Crystal record: Ca4Ir4Si3Ge (R3)

Ca4Ir4Si3Ge was built from CaPtSi (P213) by replacing 25% of the Si by Ge in an ordered pattern, then replacing Pt by Ir.

How was it computed?
We optimised the atoms and lattice with plane-wave r2SCAN in our DFT code, keeping the symmetry. For comparison we relaxed it with the hybrid HSE06 (our DFT code), PBEsol (VASP) and the machine-learned potential MACE-MPA-0.

Computing times, on virtual CPUs of a shared AMD EPYC server
Method | k-points | One run
r2SCAN (our DFT code) | 5×5×5 | 1.7 min on 1 CPU
r2SCAN (VASP) | 5×5×5 | not given
PBEsol (VASP) | 5×5×5 | not given
v2-sregTM (VASP) | 5×5×5 | not given
r2SCAN (our DFT code, second run) | 5×5×5 | 84 s on 1 CPU
HSE06 (our DFT code) | 5×5×5 | 83 s on 6 CPUs
HSE12s (our DFT code) | 5×5×5 | 87 s on 6 CPUs
MACE-MPA-0 | n/a | under 1 s on 1 CPU
One run is the wall time to compute the 12-atom cell from scratch, at fixed geometry with those k-points, plus any analysis of its bands, orbitals and charges, which differs between methods.

A machine-learned potential finds that this structure, once disturbed, distorts and gains at least 32 meV per atom. HSE06 tends to make a metal's bands too wide and its moments too large, so a GGA is often nearer to measurement. The density of states is a broadened average over interpolated bands, and can be 20% or more from the value at the Fermi level itself.

Where are the atoms?
The crystal is trigonal (R3). Its primitive cell in extended XYZ format, in Å:
12
Lattice="6.3508 -0.0299 -0.0299 -0.0299 6.3508 -0.0299 -0.0299 -0.0299 6.3508" pbc="T T T"
Ge 2.606 2.606 2.606
Si 0.514 3.754 5.747
Si 5.747 0.514 3.754
Si 3.754 5.747 0.514
Ca 0.665 0.665 0.665
Ca 2.437 5.637 3.827
Ca 3.827 2.437 5.637
Ca 5.637 3.827 2.437
Ir 5.187 5.187 5.187
Ir 4.287 1.013 2.072
Ir 2.072 4.287 1.013
Ir 1.013 2.072 4.287

What does the calculation predict?
Method | Formation energy (eV/atom) | Volume per atom (Å³) | Density of states within 0.4 eV of E_F (states/eV per atom)
r2SCAN | −0.754 | 21.34 | 0.53
HSE06 | −0.712 | 21.39 | 0.47
PBEsol | −0.644 | 21.09 | 0.57
MACE-MPA-0 | −0.742 | 21.57 | n/a

It has no band gap in r2SCAN. It has none in HSE06 or HSE12s either.

What is known of its stability?
At 0 K, MACE-MPA-0 finds almost no stiffness against one strain.